Relaxed structures: CrRu5

In CrRu5, a fraction x of the Ru atoms was replaced by Pt. Every composition used one cell of 6 atoms with 5 of these sites, and the atoms and the lattice relaxed.

CrRu3Pt2 (Pm), relaxed in PBEsol (GPAW):
{"group": "Pm", "cell": {"a": 4.669, "b": 4.283, "c": 4.678, "beta": 119.88}, "sites": [["Cr", "1a", 0.9931, 0, 0.9926], ["Pt", "1a", 0.6727, 0, 0.3351], ["Pt", "1b", 0.3253, 0.5, 0.3302], ["Ru", "1a", 0.3344, 0, 0.6729], ["Ru", "1b", 0.0066, 0.5, 0.6758], ["Ru", "1b", 0.6679, 0.5, 0.9934]]}

CrRu2Pt3 (Amm2), relaxed in PBEsol (GPAW):
{"group": "Amm2", "cell": {"a": 4.34, "b": 8.109, "c": 4.713}, "sites": [["Cr", "2a", 0, 0, 0.9967], ["Pt", "2b", 0.5, 0, 0.3209], ["Pt", "4d", 0, 0.1684, 0.5058], ["Ru", "4e", 0.5, 0.1633, 0.8354]]}

CrRuPt4 (Amm2), spin-polarized, relaxed in PBEsol (GPAW):
{"group": "Amm2", "cell": {"a": 4.438, "b": 8.199, "c": 4.704}, "sites": [["Cr", "2a", 0, 0, 0.996], ["Pt", "4d", 0, 0.1635, 0.5092], ["Pt", "4e", 0.5, 0.1631, 0.1601], ["Ru", "2b", 0.5, 0, 0.6653]]}
